Relaxed structures: Ga4AsSb3

In Ga4AsSb3, one Ga atom in 16 (next to 2 As and 2 Sb) was replaced by Al, Si or Pb. All runs used one cell of 32 atoms, in which the atoms and the lattice relaxed.

Ga4AsSb3 (P-4m2), relaxed in r2SCAN+rVV10:
{"group": "P-4m2", "cell": {"a": 4.244, "c": 11.948}, "sites": [["As", "1c", 0.5, 0.5, 0.5], ["Ga", "2g", 0, 0.5, 0.3877], ["Ga", "2g", 0, 0.5, 0.8706], ["Sb", "1b", 0.5, 0.5, 0], ["Sb", "2e", 0, 0, 0.2585]]}

Al substituting for Ga (next to 2 As and 2 Sb) in Ga4AsSb3 (P-4m2), 1 in 16, relaxed in r2SCAN:
32
Lattice="0 8.5254 0 -8.5279 0 0 -4.2639 4.2627 12.0048" pbc="T T T"
Sb -6.396 2.132 0.002
Sb -6.396 6.393 0.002
Ga -8.531 2.131 1.551
Ga -4.261 2.131 1.551
Ga -8.531 6.395 1.551
Ga -4.261 6.395 1.551
Sb -8.53 4.263 3.1
Sb -4.262 4.263 3.1
Sb -8.525 8.525 3.1
Sb -4.267 8.525 3.1
Ga -6.396 4.263 4.647
Ga -2.132 8.525 4.643
Ga -2.132 4.263 4.653
Al -6.396 8.525 4.678
As -6.396 2.138 6.003
As -2.132 2.13 6
As -6.396 6.387 6.003
As -2.132 6.395 6
Ga -8.531 6.391 7.354
Ga -4.261 6.391 7.354
Ga -8.531 10.66 7.354
Ga -4.261 10.66 7.354
Sb -8.531 4.263 8.906
Sb -4.261 4.263 8.906
Sb -8.528 8.525 8.902
Sb -4.263 8.525 8.902
Ga -6.396 8.525 10.449
Ga -10.66 4.263 10.456
Ga -6.396 4.263 10.451
Ga -10.66 8.525 10.452
Sb -6.396 6.395 12.002
Sb -6.396 10.655 12.002

Al substituting for Ga (next to 2 As and 2 Sb) in Ga4AsSb3 (P-4m2), 1 in 16, relaxed in PBEsol:
32
Lattice="0 8.5066 0 -8.5074 0 0 -4.2537 4.2533 11.9636" pbc="T T T"
Sb -6.381 2.128 0.002
Sb -6.381 6.378 0.002
Ga -8.51 2.126 1.546
Ga -4.251 2.126 1.546
Ga -8.51 6.38 1.546
Ga -4.251 6.38 1.546
Sb -8.511 4.253 3.09
Sb -4.25 4.253 3.09
Sb -8.506 8.507 3.09
Sb -4.255 8.507 3.09
Ga -6.381 4.253 4.632
Ga -2.127 4.253 4.641
Ga -2.127 8.507 4.63
Al -6.381 8.507 4.666
As -6.381 2.137 5.984
As -2.127 2.125 5.979
As -6.381 6.369 5.984
As -2.127 6.382 5.979
Ga -8.51 6.377 7.326
Ga -4.251 6.377 7.326
Ga -8.51 10.637 7.326
Ga -4.251 10.637 7.326
Sb -8.511 4.253 8.876
Sb -4.25 4.253 8.876
Sb -8.508 8.507 8.869
Sb -4.254 8.507 8.869
Ga -10.634 4.253 10.422
Ga -6.381 4.253 10.414
Ga -10.634 8.507 10.415
Ga -6.381 8.507 10.412
Sb -6.381 6.381 11.96
Sb -6.381 10.632 11.96

Al substituting for Ga (next to 2 As and 2 Sb) in Ga4AsSb3 (P-4m2), 1 in 16, relaxed in r2SCAN+rVV10:
32
Lattice="0 8.4902 0 -8.4922 0 0 -4.2461 4.2451 11.9512" pbc="T T T"
Sb -6.369 2.124 0.002
Sb -6.369 6.366 0.002
Ga -8.495 2.123 1.544
Ga -4.243 2.123 1.544
Ga -8.495 6.368 1.544
Ga -4.243 6.368 1.544
Sb -8.495 4.245 3.087
Sb -4.243 4.245 3.087
Sb -8.49 8.49 3.086
Sb -4.248 8.49 3.086
Ga -6.369 4.245 4.628
Ga -2.123 4.245 4.635
Ga -2.123 8.49 4.624
Al -6.369 8.49 4.659
As -6.369 2.131 5.978
As -2.123 2.121 5.973
As -6.369 6.359 5.978
As -2.123 6.369 5.973
Ga -8.495 6.364 7.32
Ga -4.243 6.364 7.32
Ga -8.495 10.616 7.32
Ga -4.243 10.616 7.32
Sb -8.496 4.245 8.866
Sb -4.243 4.245 8.866
Sb -8.493 8.49 8.86
Sb -4.245 8.49 8.86
Ga -10.615 4.245 10.411
Ga -6.369 4.245 10.404
Ga -10.615 8.49 10.404
Ga -6.369 8.49 10.401
Sb -6.369 6.369 11.947
Sb -6.369 10.611 11.947

Si substituting for Ga (next to 2 As and 2 Sb) in Ga4AsSb3 (P-4m2), 1 in 16, relaxed in r2SCAN:
32
Lattice="0 8.579 0 -8.5332 0 0 -4.2666 4.2895 11.9478" pbc="T T T"
Sb -2.133 2.118 0.029
Sb -2.133 6.461 0.029
Ga -8.506 2.151 1.553
Ga -4.294 2.151 1.553
Ga -8.506 6.428 1.553
Ga -4.294 6.428 1.553
Sb -8.523 4.29 3.09
Sb -4.277 4.29 3.09
Sb -8.497 8.579 3.121
Sb -4.303 8.579 3.121
Ga -6.4 4.29 4.648
Ga -2.133 4.29 4.623
Si -6.4 8.579 4.688
Ga -2.133 8.579 4.68
As -6.4 6.466 5.927
As -6.4 10.692 5.927
As -10.667 2.149 5.976
As -10.667 6.43 5.976
Ga -8.532 6.458 7.303
Ga -4.268 6.458 7.303
Ga -8.532 10.7 7.303
Ga -4.268 10.7 7.303
Sb -8.508 4.29 8.818
Sb -4.292 4.29 8.818
Sb -8.52 8.579 8.875
Sb -4.279 8.579 8.875
Ga -10.667 4.29 10.344
Ga -6.4 4.29 10.398
Ga -10.667 8.579 10.397
Ga -6.4 8.579 10.451
Sb -10.667 6.421 11.919
Sb -10.667 10.737 11.919

Si substituting for Ga (next to 2 As and 2 Sb) in Ga4AsSb3 (P-4m2), 1 in 16, relaxed in PBEsol:
32
Lattice="0 8.5549 0 -8.511 0 0 -4.2555 4.2774 11.8953" pbc="T T T"
Sb -2.128 2.11 0.033
Sb -2.128 6.445 0.033
Ga -8.481 2.144 1.547
Ga -4.286 2.144 1.547
Ga -8.481 6.411 1.547
Ga -4.286 6.411 1.547
Sb -8.503 4.277 3.077
Sb -4.264 4.277 3.077
Sb -8.476 8.555 3.107
Sb -4.29 8.555 3.107
Ga -6.383 4.277 4.625
Ga -2.128 4.277 4.607
Si -6.383 8.555 4.666
Ga -2.128 8.555 4.662
As -6.383 6.447 5.902
As -6.383 10.662 5.902
As -10.639 2.144 5.951
As -10.639 6.411 5.951
Ga -8.509 6.443 7.27
Ga -4.258 6.443 7.27
Ga -8.509 10.667 7.27
Ga -4.258 10.667 7.27
Sb -8.483 4.277 8.775
Sb -4.284 4.277 8.775
Sb -8.496 8.555 8.839
Sb -4.271 8.555 8.839
Ga -10.639 4.277 10.29
Ga -6.383 4.277 10.353
Ga -10.639 8.555 10.351
Ga -6.383 8.555 10.413
Sb -10.639 6.401 11.862
Sb -10.639 10.709 11.862

Si substituting for Ga (next to 2 As and 2 Sb) in Ga4AsSb3 (P-4m2), 1 in 16, relaxed in r2SCAN+rVV10:
32
Lattice="0 8.5546 0 -8.4928 0 0 -4.2464 4.2773 11.8738" pbc="T T T"
Sb -2.123 2.111 0.03
Sb -2.123 6.444 0.03
Ga -8.464 2.144 1.547
Ga -4.275 2.144 1.547
Ga -8.464 6.41 1.547
Ga -4.275 6.41 1.547
Sb -8.483 4.277 3.072
Sb -4.257 4.277 3.072
Sb -8.457 8.555 3.103
Sb -4.283 8.555 3.103
Ga -6.37 4.277 4.625
Ga -2.123 4.277 4.599
Si -6.37 8.555 4.667
Ga -2.123 8.555 4.654
As -2.123 2.143 5.938
As -6.37 6.445 5.887
As -2.123 6.412 5.938
As -6.37 10.664 5.887
Ga -8.49 6.44 7.255
Ga -4.249 6.44 7.255
Ga -8.49 10.669 7.255
Ga -4.249 10.669 7.255
Sb -8.467 4.277 8.758
Sb -4.272 4.277 8.758
Sb -8.478 8.555 8.817
Sb -4.261 8.555 8.817
Ga -10.616 4.277 10.276
Ga -6.37 4.277 10.334
Ga -10.616 8.555 10.331
Ga -6.37 8.555 10.39
Sb -10.616 6.402 11.842
Sb -10.616 10.707 11.842

Pb substituting for Ga (next to 2 As and 2 Sb) in Ga4AsSb3 (P-4m2), 1 in 16, relaxed in r2SCAN:
32
Lattice="0 8.6339 0 -8.5808 0 0 -4.2904 4.317 12.0917" pbc="T T T"
Sb -6.436 2.189 0.009
Sb -6.436 6.445 0.009
Ga -8.606 2.209 1.522
Ga -4.265 2.209 1.522
Ga -8.606 6.424 1.522
Ga -4.265 6.424 1.522
Sb -8.72 8.634 2.975
Sb -4.152 8.634 2.975
Sb -8.59 4.317 3.13
Sb -4.282 4.317 3.13
Ga -6.436 4.317 4.673
Ga -2.145 4.317 4.688
Ga -2.145 8.634 4.69
Pb -6.436 8.634 4.765
As -2.145 2.172 6.035
As -2.145 6.462 6.035
As -6.436 2.389 6.194
As -6.436 6.245 6.194
Ga -8.624 6.426 7.446
Ga -4.248 6.426 7.446
Ga -8.624 10.842 7.446
Ga -4.248 10.842 7.446
Sb -8.588 8.634 8.921
Sb -4.283 8.634 8.921
Sb -8.622 4.317 9.041
Sb -4.249 4.317 9.041
Ga -6.436 8.634 10.449
Ga -6.436 4.317 10.535
Ga -10.726 8.634 10.499
Ga -10.726 4.317 10.622
Sb -6.436 6.513 12.031
Sb -6.436 10.755 12.031

Pb substituting for Ga (next to 2 As and 2 Sb) in Ga4AsSb3 (P-4m2), 1 in 16, relaxed in PBEsol:
32
Lattice="0 8.6032 0 -8.5655 0 0 -4.2828 4.3016 12.0342" pbc="T T T"
Sb -6.424 2.181 0.005
Sb -6.424 6.422 0.005
Ga -8.586 2.203 1.515
Ga -4.262 2.203 1.515
Ga -8.586 6.4 1.515
Ga -4.262 6.4 1.515
Sb -8.705 8.603 2.965
Sb -4.144 8.603 2.965
Sb -8.578 4.302 3.118
Sb -4.27 4.302 3.118
Ga -6.424 4.302 4.64
Ga -2.141 4.302 4.673
Pb -6.424 8.603 4.738
Ga -2.141 8.603 4.679
As -2.141 2.163 6.009
As -2.141 6.44 6.009
As -6.424 2.371 6.161
As -6.424 6.232 6.161
Ga -8.61 6.408 7.407
Ga -4.238 6.408 7.407
Ga -8.61 10.798 7.407
Ga -4.238 10.798 7.407
Sb -8.57 8.603 8.884
Sb -4.278 8.603 8.884
Sb -8.603 4.302 8.993
Sb -4.245 4.302 8.993
Ga -10.707 8.603 10.445
Ga -6.424 8.603 10.408
Ga -6.424 4.302 10.482
Ga -10.707 4.302 10.564
Sb -6.424 6.484 11.98
Sb -6.424 10.722 11.98

Pb substituting for Ga (next to 2 As and 2 Sb) in Ga4AsSb3 (P-4m2), 1 in 16, relaxed in r2SCAN+rVV10:
32
Lattice="0 8.5963 0 -8.5428 0 0 -4.2714 4.2981 12.031" pbc="T T T"
Sb -6.407 2.183 0.009
Sb -6.407 6.414 0.009
Ga -8.568 2.2 1.515
Ga -4.246 2.2 1.515
Ga -8.568 6.397 1.515
Ga -4.246 6.397 1.515
Sb -8.676 8.596 2.963
Sb -4.138 8.596 2.963
Sb -8.555 4.298 3.114
Sb -4.259 4.298 3.114
Ga -6.407 4.298 4.64
Ga -2.136 4.298 4.669
Ga -2.136 8.596 4.666
Pb -6.407 8.596 4.755
As -2.136 2.161 6.003
As -2.136 6.435 6.003
As -6.407 2.386 6.166
As -6.407 6.21 6.166
Ga -8.587 6.397 7.406
Ga -4.227 6.397 7.406
Ga -8.587 10.796 7.406
Ga -4.227 10.796 7.406
Sb -8.549 8.596 8.873
Sb -4.265 8.596 8.873
Sb -8.587 4.298 8.996
Sb -4.227 4.298 8.996
Ga -10.678 8.596 10.441
Ga -6.407 8.596 10.396
Ga -6.407 4.298 10.479
Ga -10.678 4.298 10.575
Sb -6.407 6.484 11.97
Sb -6.407 10.709 11.97
